Crystal record: Cd5Al3 (P4/mmm)

Cd5Al3 was modelled from Ag5Al3 (P4/mmm) by replacing Ag by Cd.

How was it computed?
Structure relaxed by r2SCAN in the program VASP. Relaxed separately: PBEsol (VASP), the machine-learned potential PET-OMat-S and MS-B86bl (VASP).

Computing times, on virtual CPUs of a shared Intel Xeon server
Method | k-points | One run
r2SCAN (VASP) | 6×6×10 | not given
r2SCAN (GPAW) | 6×6×10 | 2.3 min on 6 CPUs
PBEsol (VASP) | 6×6×10 | not given
MS-B86bl (VASP) | 6×6×10 | not given
PET-OMat-S | n/a | under 1 s on 1 CPU
One run is the wall time to compute the 8-atom cell from scratch, at fixed geometry with those k-points, plus any analysis of its bands, orbitals and charges, which differs between methods.

The cell's proportions changed by 24% as it relaxed. A machine-learned potential finds that this structure, once disturbed, distorts and gains at least 12 meV per atom. MS-B86bl is a meta-GGA “made simple”, meant for molecules on metals. The density of states is a broadened average over interpolated bands, and can be 20% or more from the value at the Fermi level itself.

Where are the atoms?
{"space_group": "P4/mmm (No. 123)", "abc_angstrom": [6.066, 6.066, 4.339], "angles": [90, 90, 90], "sites": [["Al", "1c", 0.5, 0.5, 0], ["Al", "2f", 0, 0.5, 0], ["Cd", "1a", 0, 0, 0], ["Cd", "4k", 0.2532, 0.2532, 0.5]]}

What does the calculation predict?
Property | r2SCAN | PBEsol | PET-OMat-S | MS-B86bl
Formation energy (eV/atom) | 0.162 | 0.115 | 0.143 | 0.112
Volume per atom (Å³) | 19.96 | 19.58 | 20.85 | 20.00
Bulk modulus (GPa) | n/a | 68 | n/a | n/a
Density of states at E_F (states/eV per atom) | 0.31 | 0.34 | n/a | 0.33
Highest phonon at Γ (cm⁻¹) | n/a | 199 | 178 | n/a

It has no band gap in r2SCAN.

What is known of its stability?
At 0 K, PBEsol finds no imaginary vibration at the zone centre, though PET-OMat-S finds almost no stiffness against one strain. In r2SCAN it is unstable against its elements.